Relaxed structures: Ti2NF2Br

In Ti2NF2Br, every Br atom was replaced by Cl or I. Each began in the structure of Ti2NF2Br, and the atoms and the lattice relaxed within its symmetry.

Ti2NF2I (Pmmm), held on the lattice of Ti2NF2Br, relaxed in PBEsol (Quantum ESPRESSO):
{"group": "Pmmm", "cell": {"a": 3.105, "b": 3.893, "c": 6.978}, "sites": [["F", "2r", 0, 0.5, 0.2067], ["I", "1d", 0.5, 0, 0.5], ["N", "1b", 0.5, 0, 0], ["Ti", "2q", 0, 0, 0.1767]]}
